Computed properties of Pt9Al2Sn (P-3m1)

Pt9Al2Sn was modelled from Pt3Al (Pm-3m) by replacing 33.3% of the Al by Ga in an ordered pattern, then replacing Ga by Sn.

How was it computed?
Structure relaxed by PBEsol in our DFT code. Relaxed separately: the hybrid HSE06 (our DFT code), the machine-learned potential PET-OMat-S and SCAN+rVV10 (VASP).

Computing times, on virtual CPUs of a shared AMD EPYC server
Method | k-points | One run
PBEsol (our DFT code) | 7×7×5 | 33 s on 1 CPU
r2SCAN (our DFT code) | 7×7×5 | 33 s on 1 CPU
SCAN+rVV10 (VASP) | 7×7×5 | not given
HISS (our DFT code) | 7×7×5 | 56 s on 8 CPUs
HSE06 (our DFT code) | 7×7×5 | 57 s on 8 CPUs
PET-OMat-S | n/a | under 1 s on 1 CPU
One run is the wall time to compute the 12-atom cell from scratch, at fixed geometry with those k-points, plus any analysis of its bands, orbitals and charges, which differs between methods.

HSE06 tends to make a metal's bands too wide and its moments too large, so a GGA is often nearer to measurement. SCAN+rVV10 is the meta-GGA SCAN with nonlocal correlation for dispersion forces. The density of states is a broadened average over interpolated bands, and can be 20% or more from the value at the Fermi level itself.

Where are the atoms?
Trigonal, P-3m1 (No. 164), with a = 5.546 Å, c = 6.783 Å
Sn 1a (0, 0, 0)
Al 2d (2/3, 1/3, 0.332)
Pt 3e (0, 1/2, 0), 6i (0.1690, 0.3379, 0.339)

What does the calculation predict?
Formation energy (eV/atom): PBEsol gives −0.600, HSE06 gives −0.734, PET-OMat-S gives −0.585, SCAN+rVV10 gives −0.700
Volume per atom (Å³): PBEsol gives 15.05, HSE06 gives 15.12, PET-OMat-S gives 15.61, SCAN+rVV10 gives 14.65
Bulk modulus (GPa): PBEsol gives 247, HSE06 gives 242, PET-OMat-S gives 202
Density of states within 0.4 eV of E_F (states/eV per atom): PBEsol gives 0.51, HSE06 gives 0.44, SCAN+rVV10 gives 0.41
Shear modulus (GPa): PBEsol gives 97, HSE06 gives 88, PET-OMat-S gives 72
Debye temperature from elasticity (K): PBEsol gives 316, HSE06 gives 302, PET-OMat-S gives 274

It has no band gap in PBEsol, and the states at the Fermi level are mainly Pt d. It has none in HISS or HSE06 either.

What is known of its stability?
At 0 K, PBEsol finds no imaginary vibration at the zone centre, though PET-OMat-S finds a vibration that is very soft or unstable.